Relaxed structures: Ba2GaTaO6

In Ba2GaTaO6, every Ga atom was replaced by Al, Sc, Y or In. Each began in the structure of Ba2GaTaO6, and the atoms and the lattice relaxed within its symmetry.

Ba2GaTaO6 (Fm-3m), relaxed in LAK (VASP):
{"group": "Fm-3m", "cell": {"a": 8.142}, "sites": [["Ba", "8c", 0.25, 0.25, 0.25], ["Ga", "4a", 0, 0, 0], ["O", "24e", 0, 0, 0.2523], ["Ta", "4b", 0, 0, 0.5]]}

Ba2AlTaO6 (Fm-3m), relaxed in LAK (VASP):
{"group": "Fm-3m", "cell": {"a": 8.04}, "sites": [["Al", "4a", 0, 0, 0], ["Ba", "8c", 0.25, 0.25, 0.25], ["O", "24e", 0, 0, 0.2478], ["Ta", "4b", 0, 0, 0.5]]}

Ba2ScTaO6 (Fm-3m), relaxed in LAK (VASP):
{"group": "Fm-3m", "cell": {"a": 8.312}, "sites": [["Ba", "8c", 0.25, 0.25, 0.25], ["O", "24e", 0, 0, 0.2578], ["Sc", "4a", 0, 0, 0], ["Ta", "4b", 0, 0, 0.5]]}

Ba2YTaO6 (Fm-3m), relaxed in r2SCAN (VASP):
{"group": "Fm-3m", "cell": {"a": 8.462}, "sites": [["Ba", "8c", 0.25, 0.25, 0.25], ["O", "24e", 0, 0, 0.2641], ["Ta", "4b", 0, 0, 0.5], ["Y", "4a", 0, 0, 0]]}

Ba2YTaO6 (Fm-3m), relaxed in LAK (VASP):
{"group": "Fm-3m", "cell": {"a": 8.53}, "sites": [["Ba", "8c", 0.25, 0.25, 0.25], ["O", "24e", 0, 0, 0.2645], ["Ta", "4b", 0, 0, 0.5], ["Y", "4a", 0, 0, 0]]}

Ba2InTaO6 (Fm-3m), relaxed in LAK (VASP):
{"group": "Fm-3m", "cell": {"a": 8.383}, "sites": [["Ba", "8c", 0.25, 0.25, 0.25], ["In", "4a", 0, 0, 0], ["O", "24e", 0, 0, 0.2608], ["Ta", "4b", 0, 0, 0.5]]}

Ba2ScTaO6 (Fm-3m), held on the lattice of Ba2GaTaO6, relaxed in r2SCAN (VASP):
{"group": "Fm-3m", "cell": {"a": 8.072}, "sites": [["Ba", "8c", 0.25, 0.25, 0.25], ["O", "24e", 0, 0, 0.2559], ["Sc", "4a", 0, 0, 0], ["Ta", "4b", 0, 0, 0.5]]}

Ba2ScTaO6 (Fm-3m), held on the lattice of Ba2GaTaO6, relaxed in PBEsol (VASP):
{"group": "Fm-3m", "cell": {"a": 8.034}, "sites": [["Ba", "8c", 0.25, 0.25, 0.25], ["O", "24e", 0, 0, 0.2552], ["Sc", "4a", 0, 0, 0], ["Ta", "4b", 0, 0, 0.5]]}

Ba2ScTaO6 (Fm-3m), held on the lattice of Ba2GaTaO6, relaxed in LAK (VASP):
{"group": "Fm-3m", "cell": {"a": 8.142}, "sites": [["Ba", "8c", 0.25, 0.25, 0.25], ["O", "24e", 0, 0, 0.2563], ["Sc", "4a", 0, 0, 0], ["Ta", "4b", 0, 0, 0.5]]}
